Relaxed structures: LiZnP

In LiZnP, a fraction x of the P atoms was replaced by As. Every composition used one cell of 12 atoms with 4 of these sites, and the atoms and the lattice relaxed.

LiZnP (F-43m), relaxed in PBEsol+D3 (SIESTA):
{"group": "F-43m", "cell": {"a": 5.641}, "sites": [["Li", "4c", 0.25, 0.25, 0.25], ["P", "4a", 0, 0, 0], ["Zn", "4d", 0.25, 0.25, 0.75]]}

Li2Zn2AsP (P-4m2), relaxed in PBEsol (GPAW):
{"group": "P-4m2", "cell": {"a": 4.09, "c": 5.796}, "sites": [["As", "1a", 0, 0, 0], ["Li", "2g", 0, 0.5, 0.7453], ["P", "1c", 0.5, 0.5, 0.5], ["Zn", "2g", 0, 0.5, 0.2578]]}

Li2Zn2AsP (P-4m2), relaxed in r2SCAN (GPAW):
{"group": "P-4m2", "cell": {"a": 4.103, "c": 5.812}, "sites": [["As", "1a", 0, 0, 0], ["Li", "2g", 0, 0.5, 0.7459], ["P", "1c", 0.5, 0.5, 0.5], ["Zn", "2g", 0, 0.5, 0.2576]]}

Li2Zn2AsP (P-4m2), relaxed in PBEsol+D3 (SIESTA):
{"group": "P-4m2", "cell": {"a": 4.055, "c": 5.746}, "sites": [["As", "1a", 0, 0, 0], ["Li", "2g", 0, 0.5, 0.7466], ["P", "1c", 0.5, 0.5, 0.5], ["Zn", "2g", 0, 0.5, 0.2592]]}
